Relaxed structures: ZrPdGe

In ZrPdGe, one Ge atom in 8 was replaced by Al or Sn. All runs used one cell of 24 atoms, in which the atoms and the lattice relaxed.

Al substituting for Ge in ZrPdGe (Pnma), 1 in 8, relaxed in r2SCAN (our DFT code):
24
Lattice="-6.7107 3.9687 0.0081 6.7107 3.9687 -0.0081 0.0094 3.9687 -7.7444" pbc="T T T"
Pd 4.329 8.93 -7.27
Pd -2.367 8.93 -7.211
Ge 1.722 4.961 -6.808
Ge 1.706 8.93 -6.794
Zr -0.178 6.914 -6.331
Zr -0.178 10.945 -6.331
Zr 3.158 6.933 -5.306
Zr -3.553 6.958 -5.298
Ge -1.661 4.961 -4.812
Al -1.574 8.93 -4.783
Pd 0.95 4.961 -4.352
Pd 0.947 8.93 -4.358
Pd -0.962 2.98 -3.416
Pd -0.962 6.942 -3.416
Ge 1.64 2.973 -2.925
Ge 1.64 6.949 -2.925
Zr -3.157 4.961 -2.427
Zr 3.531 4.961 -2.427
Zr 0.179 0.992 -1.45
Zr 0.198 4.961 -1.415
Ge -1.699 2.988 -0.959
Ge -1.699 6.934 -0.959
Pd -4.303 2.981 -0.476
Pd 2.407 2.972 -0.485

Al substituting for Ge in ZrPdGe (Pnma), 1 in 8, relaxed in PBEsol (our DFT code):
24
Lattice="-6.6428 3.9427 0.0031 6.6428 3.9427 -0.0031 0.0036 3.9427 -7.6909" pbc="T T T"
Pd -2.351 8.871 -7.175
Pd 4.282 8.871 -7.221
Ge 1.71 4.928 -6.751
Ge 1.684 8.871 -6.742
Zr -0.181 6.866 -6.295
Zr -0.181 10.876 -6.295
Zr -3.527 6.903 -5.263
Zr 3.116 6.897 -5.266
Ge -1.64 4.928 -4.785
Al -1.563 8.871 -4.762
Pd 0.947 4.928 -4.313
Pd 0.942 8.871 -4.319
Pd -0.956 2.962 -3.396
Pd -0.956 6.895 -3.396
Ge 1.617 2.953 -2.9
Ge 1.617 6.903 -2.9
Zr -3.125 4.928 -2.418
Zr 3.496 4.928 -2.407
Zr 0.181 0.986 -1.427
Zr 0.194 4.928 -1.399
Ge -1.688 2.967 -0.957
Ge -1.688 6.89 -0.957
Pd -4.265 2.959 -0.472
Pd 2.378 2.955 -0.475

Al substituting for Ge in ZrPdGe (Pnma), 1 in 8, relaxed in OFR2 (VASP):
24
Lattice="-6.6687 3.9505 0.0076 6.6687 3.9505 -0.0076 0.0089 3.9505 -7.7052" pbc="T T T"
Pd -2.354 8.889 -7.178
Pd 4.301 8.889 -7.234
Ge 1.713 4.938 -6.771
Ge 1.695 8.889 -6.757
Zr -0.179 6.883 -6.3
Zr -0.179 10.894 -6.3
Zr -3.533 6.924 -5.27
Zr 3.136 6.903 -5.278
Ge -1.651 4.938 -4.79
Al -1.569 8.889 -4.763
Pd 0.944 4.938 -4.328
Pd 0.941 8.889 -4.333
Pd -0.955 2.967 -3.398
Pd -0.955 6.91 -3.398
Ge 1.63 2.959 -2.91
Ge 1.63 6.917 -2.91
Zr -3.136 4.938 -2.417
Zr 3.511 4.938 -2.416
Zr 0.18 0.988 -1.44
Zr 0.198 4.938 -1.407
Ge -1.689 2.974 -0.955
Ge -1.689 6.902 -0.955
Pd -4.277 2.966 -0.474
Pd 2.392 2.96 -0.481

Al substituting for Ge in ZrPdGe (Pnma), 1 in 8, relaxed in HSE06 (our DFT code):
24
Lattice="-6.7 3.956 0.0099 6.7 3.956 -0.0099 0.0115 3.956 -7.7271" pbc="T T T"
Pd 4.325 8.901 -7.259
Pd -2.357 8.901 -7.2
Ge 1.724 4.945 -6.789
Ge 1.706 8.901 -6.775
Zr -0.174 6.89 -6.316
Zr -0.174 10.912 -6.316
Zr -3.546 6.935 -5.281
Zr 3.154 6.91 -5.291
Ge -1.658 4.945 -4.802
Al -1.573 8.901 -4.771
Pd 0.952 4.945 -4.341
Pd 0.95 8.901 -4.346
Pd -0.958 2.972 -3.411
Pd -0.958 6.918 -3.411
Ge 1.64 2.963 -2.918
Ge 1.64 6.927 -2.918
Zr -3.153 4.945 -2.423
Zr 3.523 4.945 -2.424
Zr 0.18 0.989 -1.447
Zr 0.197 4.945 -1.413
Ge -1.697 2.977 -0.961
Ge -1.697 6.913 -0.961
Pd -4.303 2.971 -0.47
Pd 2.397 2.963 -0.48

Sn substituting for Ge in ZrPdGe (Pnma), 1 in 8, relaxed in r2SCAN (our DFT code):
24
Lattice="-6.7523 3.9944 -0.0065 6.7523 3.9944 0.0065 -0.0076 3.9944 -7.7734" pbc="T T T"
Pd -2.462 8.987 -7.368
Pd 4.311 8.987 -7.299
Ge 1.732 4.993 -6.825
Ge 1.654 8.987 -6.83
Zr -0.185 6.925 -6.363
Zr -0.185 11.05 -6.363
Zr -3.625 6.924 -5.346
Zr 3.127 7.056 -5.34
Ge -1.679 4.993 -4.848
Sn -1.665 8.987 -4.83
Pd 0.965 4.993 -4.369
Pd 1.002 8.987 -4.347
Pd -0.924 3.07 -3.37
Pd -0.924 6.916 -3.37
Ge 1.674 3.002 -2.928
Ge 1.674 6.984 -2.928
Zr -3.182 4.993 -2.452
Zr 3.532 4.993 -2.366
Zr 0.196 0.999 -1.446
Zr 0.197 4.993 -1.435
Ge -1.7 2.994 -0.948
Ge -1.7 6.992 -0.948
Pd -4.337 2.989 -0.482
Pd 2.415 3.002 -0.476

Sn substituting for Ge in ZrPdGe (Pnma), 1 in 8, relaxed in PBEsol (our DFT code):
24
Lattice="-6.6828 3.9616 -0.0061 6.6828 3.9616 0.0061 -0.0071 3.9616 -7.7285" pbc="T T T"
Pd -2.428 8.914 -7.332
Pd 4.271 8.914 -7.262
Ge 1.726 4.952 -6.778
Ge 1.647 8.914 -6.785
Zr -0.185 6.87 -6.337
Zr -0.185 10.957 -6.337
Zr -3.59 6.867 -5.305
Zr 3.093 6.999 -5.299
Ge -1.65 4.952 -4.826
Sn -1.645 8.914 -4.811
Pd 0.96 4.952 -4.338
Pd 0.996 8.914 -4.314
Pd -0.92 3.044 -3.356
Pd -0.92 6.86 -3.356
Ge 1.649 2.978 -2.906
Ge 1.649 6.926 -2.906
Zr -3.145 4.952 -2.449
Zr 3.5 4.952 -2.366
Zr 0.198 0.99 -1.423
Zr 0.196 4.952 -1.417
Ge -1.694 2.968 -0.949
Ge -1.694 6.936 -0.949
Pd -4.299 2.965 -0.475
Pd 2.384 2.978 -0.469

Sn substituting for Ge in ZrPdGe (Pnma), 1 in 8, relaxed in OFR2 (VASP):
24
Lattice="-6.7083 3.9754 -0.0077 6.7083 3.9754 0.0077 -0.009 3.9754 -7.7329" pbc="T T T"
Pd -2.449 8.945 -7.332
Pd 4.28 8.945 -7.261
Ge 1.717 4.969 -6.789
Ge 1.64 8.945 -6.794
Zr -0.189 6.893 -6.329
Zr -0.189 10.997 -6.329
Zr -3.604 6.891 -5.319
Zr 3.104 7.023 -5.312
Ge -1.672 4.969 -4.824
Sn -1.66 8.945 -4.807
Pd 0.957 4.969 -4.345
Pd 0.994 8.945 -4.323
Pd -0.917 3.055 -3.353
Pd -0.917 6.884 -3.353
Ge 1.666 2.987 -2.912
Ge 1.666 6.951 -2.912
Zr -3.159 4.969 -2.441
Zr 3.511 4.969 -2.354
Zr 0.198 0.994 -1.437
Zr 0.198 4.969 -1.428
Ge -1.687 2.979 -0.944
Ge -1.687 6.96 -0.944
Pd -4.308 2.975 -0.48
Pd 2.4 2.989 -0.472

Sn substituting for Ge in ZrPdGe (Pnma), 1 in 8, relaxed in HSE06 (our DFT code):
24
Lattice="-6.7329 3.992 -0.0062 6.7329 3.992 0.0062 -0.0073 3.992 -7.7468" pbc="T T T"
Pd -2.45 8.982 -7.343
Pd 4.303 8.982 -7.273
Ge 1.723 4.99 -6.803
Ge 1.648 8.982 -6.805
Zr -0.18 6.922 -6.34
Zr -0.18 11.042 -6.34
Zr -3.61 6.923 -5.331
Zr 3.123 7.049 -5.325
Ge -1.677 4.99 -4.831
Sn -1.661 8.982 -4.814
Pd 0.968 4.99 -4.353
Pd 1.003 8.982 -4.329
Pd -0.928 3.068 -3.362
Pd -0.928 6.912 -3.362
Ge 1.672 3 -2.919
Ge 1.672 6.98 -2.919
Zr -3.174 4.99 -2.44
Zr 3.52 4.99 -2.357
Zr 0.19 0.998 -1.442
Zr 0.19 4.99 -1.429
Ge -1.692 2.991 -0.945
Ge -1.692 6.989 -0.945
Pd -4.33 2.987 -0.48
Pd 2.403 3.001 -0.474
